Relaxed structures: Ta2Nb2V3C7

The amount of Si in Ta2Nb2V3C7 was varied, by putting it in place of one C atom (next to 6 V) in cells of 42 and 14 atoms. In each cell the atoms and the lattice relaxed.

Ta2Nb2V3C7 (R-3m), relaxed in r2SCAN+SOC (our DFT code):
{"group": "R-3m", "cell": {"a": 3.083, "c": 52.296}, "sites": [["C", "3a", 0, 0, 0], ["C", "6c", 0, 0, 0.1446], ["C", "6c", 0, 0, 0.2888], ["C", "6c", 0, 0, 0.4272], ["Nb", "6c", 0, 0, 0.2138], ["Ta", "6c", 0, 0, 0.0691], ["V", "3b", 0, 0, 0.5], ["V", "6c", 0, 0, 0.355]]}

Ta2Nb2V3C7 (R-3m), relaxed in HSE06 (our DFT code):
{"group": "R-3m", "cell": {"a": 3.06, "c": 52.058}, "sites": [["C", "3a", 0, 0, 0], ["C", "6c", 0, 0, 0.1448], ["C", "6c", 0, 0, 0.2891], ["C", "6c", 0, 0, 0.4274], ["Nb", "6c", 0, 0, 0.2136], ["Ta", "6c", 0, 0, 0.0692], ["V", "3b", 0, 0, 0.5], ["V", "6c", 0, 0, 0.3551]]}

Ta2Nb2V3C7 (R-3m), relaxed in HSE03 (our DFT code):
{"group": "R-3m", "cell": {"a": 3.062, "c": 52.084}, "sites": [["C", "3a", 0, 0, 0], ["C", "6c", 0, 0, 0.1448], ["C", "6c", 0, 0, 0.2891], ["C", "6c", 0, 0, 0.4274], ["Nb", "6c", 0, 0, 0.2136], ["Ta", "6c", 0, 0, 0.0692], ["V", "3b", 0, 0, 0.5], ["V", "6c", 0, 0, 0.3551]]}

Ta2Nb2V3C7 (R-3m), relaxed in rev-vdW-DF2 (CP2K):
{"group": "R-3m", "cell": {"a": 3.079, "c": 52.173}, "sites": [["C", "3a", 0, 0, 0], ["C", "6c", 0, 0, 0.1447], ["C", "6c", 0, 0, 0.2888], ["C", "6c", 0, 0, 0.4271], ["Nb", "6c", 0, 0, 0.2138], ["Ta", "6c", 0, 0, 0.0691], ["V", "3b", 0, 0, 0.5], ["V", "6c", 0, 0, 0.355]]}

Si substituting for C (next to 6 V) in Ta2Nb2V3C7 (R-3m), 4.76% Si, relaxed in r2SCAN (our DFT code):
{"group": "C2/m", "cell": {"a": 5.392, "b": 9.342, "c": 17.612, "beta": 95.86}, "sites": [["C", "4g", 0, 0.3335, 0], ["C", "4i", 0.0708, 0.5, 0.7156], ["C", "4i", 0.1451, 0, 0.4344], ["C", "4i", 0.2188, 0.5, 0.1369], ["C", "8j", 0.0723, 0.1671, 0.7156], ["C", "8j", 0.1446, 0.3332, 0.4343], ["C", "8j", 0.2091, 0.1635, 0.1369], ["Nb", "4i", 0.2114, 0, 0.639], ["Nb", "8j", 0.2138, 0.334, 0.6391], ["Si", "2a", 0, 0, 0], ["Ta", "4i", 0.0692, 0, 0.2076], ["Ta", "8j", 0.0706, 0.3333, 0.2118], ["V", "2d", 0, 0.5, 0.5], ["V", "4h", 0, 0.1672, 0.5], ["V", "4i", 0.0996, 0.5, 0.9281], ["V", "8j", 0.1636, 0.1882, 0.9281]]}

Si substituting for C (next to 6 V) in Ta2Nb2V3C7 (R-3m), 4.76% Si, relaxed in PBEsol (our DFT code):
{"group": "C2/m", "cell": {"a": 5.357, "b": 9.277, "c": 17.492, "beta": 95.87}, "sites": [["C", "4g", 0, 0.3334, 0], ["C", "4i", 0.0709, 0.5, 0.7152], ["C", "4i", 0.1451, 0, 0.4348], ["C", "4i", 0.2204, 0.5, 0.136], ["C", "8j", 0.0723, 0.167, 0.7152], ["C", "8j", 0.1448, 0.3333, 0.4348], ["C", "8j", 0.2076, 0.1624, 0.136], ["Nb", "4i", 0.212, 0, 0.639], ["Nb", "8j", 0.2135, 0.3338, 0.639], ["Si", "2a", 0, 0, 0], ["Ta", "4i", 0.0693, 0, 0.2085], ["Ta", "8j", 0.0703, 0.3333, 0.2113], ["V", "2d", 0, 0.5, 0.5], ["V", "4h", 0, 0.1669, 0.5], ["V", "4i", 0.1015, 0.5, 0.9276], ["V", "8j", 0.1633, 0.1873, 0.9276]]}

Si substituting for C (next to 6 V) in Ta2Nb2V3C7 (R-3m), 4.76% Si, relaxed in r2SCAN+SOC (our DFT code):
{"group": "C2/m", "cell": {"a": 5.392, "b": 9.341, "c": 17.609, "beta": 95.86}, "sites": [["C", "4g", 0, 0.3335, 0], ["C", "4i", 0.0708, 0.5, 0.7156], ["C", "4i", 0.1452, 0, 0.4344], ["C", "4i", 0.2186, 0.5, 0.137], ["C", "8j", 0.0724, 0.1671, 0.7156], ["C", "8j", 0.1446, 0.3332, 0.4343], ["C", "8j", 0.2092, 0.1636, 0.137], ["Nb", "4i", 0.2114, 0, 0.639], ["Nb", "8j", 0.2139, 0.334, 0.6392], ["Si", "2a", 0, 0, 0], ["Ta", "4i", 0.0692, 0, 0.2075], ["Ta", "8j", 0.0707, 0.3333, 0.2119], ["V", "2d", 0, 0.5, 0.5], ["V", "4h", 0, 0.1673, 0.5], ["V", "4i", 0.0988, 0.5, 0.9283], ["V", "8j", 0.1642, 0.1887, 0.9283]]}

Si substituting for C (next to 6 V) in Ta2Nb2V3C7 (R-3m), 4.76% Si, relaxed in HSE06 (our DFT code):
{"group": "C2/m", "cell": {"a": 5.365, "b": 9.296, "c": 17.466, "beta": 95.88}, "sites": [["C", "4g", 0, 0.3335, 0], ["C", "4i", 0.0704, 0.5, 0.7153], ["C", "4i", 0.1453, 0, 0.435], ["C", "4i", 0.2188, 0.5, 0.1357], ["C", "8j", 0.0725, 0.1671, 0.7153], ["C", "8j", 0.1448, 0.3332, 0.4348], ["C", "8j", 0.2082, 0.1631, 0.1357], ["Nb", "4i", 0.211, 0, 0.6388], ["Nb", "8j", 0.2138, 0.3342, 0.6389], ["Si", "2a", 0, 0, 0], ["Ta", "4i", 0.0689, 0, 0.2068], ["Ta", "8j", 0.0705, 0.3333, 0.2118], ["V", "2d", 0, 0.5, 0.5], ["V", "4h", 0, 0.1673, 0.5], ["V", "4i", 0.0943, 0.5, 0.929], ["V", "8j", 0.1669, 0.1911, 0.9291]]}

Si substituting for C (next to 6 V) in Ta2Nb2V3C7 (R-3m), 4.76% Si, relaxed in HSE03 (our DFT code):
{"group": "C2/m", "cell": {"a": 5.368, "b": 9.299, "c": 17.481, "beta": 95.88}, "sites": [["C", "4g", 0, 0.3335, 0], ["C", "4i", 0.0705, 0.5, 0.7152], ["C", "4i", 0.1453, 0, 0.4349], ["C", "4i", 0.2189, 0.5, 0.1358], ["C", "8j", 0.0724, 0.1671, 0.7153], ["C", "8j", 0.1448, 0.3332, 0.4347], ["C", "8j", 0.2083, 0.1632, 0.1357], ["Nb", "4i", 0.2111, 0, 0.6389], ["Nb", "8j", 0.2138, 0.3341, 0.6389], ["Si", "2a", 0, 0, 0], ["Ta", "4i", 0.069, 0, 0.2071], ["Ta", "8j", 0.0705, 0.3333, 0.2118], ["V", "2d", 0, 0.5, 0.5], ["V", "4h", 0, 0.1672, 0.5], ["V", "4i", 0.0949, 0.5, 0.9288], ["V", "8j", 0.1665, 0.1908, 0.9289]]}

Si substituting for C (next to 6 V) in Ta2Nb2V3C7 (R-3m), 14.3% Si, relaxed in r2SCAN (our DFT code):
14
Lattice="-3.081 0 0 1.5405 -2.6682 0 1.5405 0.8894 18.9196" pbc="T T T"
Si 0 0 0
V -1.54 -0.889 2.036
C 0 -1.779 3.017
Ta 0 0 4.352
C -1.54 -0.889 5.667
Nb 0 -1.779 7.02
C 0 0 8.301
V 1.54 -0.889 9.46
C 0 -1.779 10.619
Nb 0 0 11.9
C 1.54 -0.889 13.253
Ta 0 -1.779 14.568
C 0 0 15.902
V 1.54 -0.889 16.884

Si substituting for C (next to 6 V) in Ta2Nb2V3C7 (R-3m), 14.3% Si, relaxed in PBEsol (our DFT code):
14
Lattice="-3.0611 0 0 1.5306 -2.651 0 1.5306 0.8837 18.8103" pbc="T T T"
Si 0 0 0
V -1.531 -0.884 2.022
C 0 -1.767 2.999
Ta 0 0 4.329
C -1.531 -0.884 5.642
Nb 0 -1.767 6.983
C 0 0 8.262
V 1.531 -0.884 9.405
C 0 -1.767 10.548
Nb 0 0 11.827
C 1.531 -0.884 13.169
Ta 0 -1.767 14.482
C 0 0 15.811
V 1.531 -0.884 16.788

Si substituting for C (next to 6 V) in Ta2Nb2V3C7 (R-3m), 14.3% Si, relaxed in r2SCAN+SOC (our DFT code):
14
Lattice="-3.0803 0 0 1.5402 -2.6676 0 1.5402 0.8892 18.9198" pbc="T T T"
Si 0 0 0
V -1.54 -0.889 2.036
C 0 -1.778 3.018
Ta 0 0 4.352
C -1.54 -0.889 5.666
Nb 0 -1.778 7.02
C 0 0 8.301
V 1.54 -0.889 9.46
C 0 -1.778 10.619
Nb 0 0 11.9
C 1.54 -0.889 13.254
Ta 0 -1.778 14.568
C 0 0 15.902
V 1.54 -0.889 16.884

Si substituting for C (next to 6 V) in Ta2Nb2V3C7 (R-3m), 14.3% Si, relaxed in HSE06 (our DFT code):
14
Lattice="-3.0589 0 0 1.5294 -2.6491 0 1.5294 0.883 18.863" pbc="T T T"
Si 0 0 0
V -1.529 -0.883 2.048
C 0 -1.766 3.015
Ta 0 0 4.357
C -1.529 -0.883 5.675
Nb 0 -1.766 7.017
C 0 0 8.286
V 1.529 -0.883 9.431
C 0 -1.766 10.577
Nb 0 0 11.846
C 1.529 -0.883 13.188
Ta 0 -1.766 14.506
C 0 0 15.848
V 1.529 -0.883 16.815

Si substituting for C (next to 6 V) in Ta2Nb2V3C7 (R-3m), 14.3% Si, relaxed in HSE03 (our DFT code):
14
Lattice="-3.0615 0 0 1.5308 -2.6513 0 1.5308 0.8838 18.8662" pbc="T T T"
Si 0 0 0
V -1.531 -0.884 2.047
C 0 -1.768 3.013
Ta 0 0 4.356
C -1.531 -0.884 5.673
Nb 0 -1.768 7.016
C 0 0 8.287
V 1.531 -0.884 9.433
C 0 -1.768 10.579
Nb 0 0 11.85
C 1.531 -0.884 13.193
Ta 0 -1.768 14.51
C 0 0 15.853
V 1.531 -0.884 16.82

Si substituting for C (next to 6 V) in Ta2Nb2V3C7 (R-3m), 14.3% Si, relaxed in rev-vdW-DF2 (CP2K):
14
Lattice="-3.0778 0 0 1.5389 -2.6654 0 1.5389 0.8885 18.8827" pbc="T T T"
Si 0 0 0
V -1.539 -0.888 2.028
C 0 -1.777 3.019
Ta 0 0 4.343
C -1.539 -0.888 5.651
Nb 0 -1.777 7.005
C 0 0 8.289
V 1.539 -0.888 9.441
C 0 -1.777 10.593
Nb 0 0 11.878
C 1.539 -0.888 13.231
Ta 0 -1.777 14.54
C 0 0 15.863
V 1.539 -0.888 16.855
